Computed properties of Pb2Ge3C (Imm2)

Pb2Ge3C was built from Sn2Ge3C (Imm2; itself made from Ge by substitution) by replacing Sn by Pb.

Our DFT code relaxed the cell in PBEsol, with our DFT code's soft PAW datasets, plane waves to 420 eV, Gaussian smearing of 0.1 eV. A copy was also relaxed with the hybrid HSE06 (our DFT code) and r2SCAN (our DFT code).

Computing times, on virtual CPUs of a shared AMD EPYC server
Method | k-points | One run
PBEsol (our DFT code) | 9×9×9 | 68 s on 1 CPU
r2SCAN (our DFT code) | 9×9×9 | 67 s on 1 CPU
MS-PBEl (VASP) | 9×9×9 | not given
HSE06 (our DFT code) | 7×7×7 | 2 min on 6 CPUs
One run is the wall time to compute the 6-atom cell from scratch, at fixed geometry with those k-points, plus any analysis of its bands, orbitals and charges, which differs between methods.

The cell's proportions changed by 43% as it relaxed. A machine-learned potential finds that this structure, once disturbed, distorts and gains at least 37 meV per atom. The formation energy's elemental references include diamond-cubic C. HSE06 tends to make a metal's bands too wide and its moments too large, so a GGA is often nearer to measurement. The density of states is a broadened average over interpolated bands, and can be 20% or more from the value at the Fermi level itself.

{"space_group": "Imm2 (No. 44)", "abc_angstrom": [3.149, 13.765, 6.51], "angles": [90, 90, 90], "sites": [["C", "2b", 0.5, 0, 0.4914], ["Ge", "4d", 0, 0.374, 0.8446], ["Ge", "2a", 0, 0, 0.6727], ["Pb", "4d", 0, 0.1612, 0.9483]]}

Formation energy (eV/atom): PBEsol gives 0.500, HSE06 gives 0.558, r2SCAN gives 0.519
Volume per atom (Å³): PBEsol gives 23.51, HSE06 gives 23.73, r2SCAN gives 24.07
Density of states at E_F (states/eV per atom): PBEsol gives 0.36, HSE06 gives 0.26, r2SCAN gives 0.34
Highest phonon at Γ (cm⁻¹): PBEsol gives 607, HSE06 gives 599, r2SCAN gives 608

It has no band gap in PBEsol, and the states at the Fermi level are mainly Ge p and Pb p. It has none in HSE06 either. The machine-learned potential MACE-MPA-0 has no result, as it relaxes the parent to another structure.

At 0 K, PBEsol finds almost no stiffness against one strain, though local-orbital LDA in the program CP2K finds no imaginary vibration at the zone centre. In PBEsol it is unstable against its elements.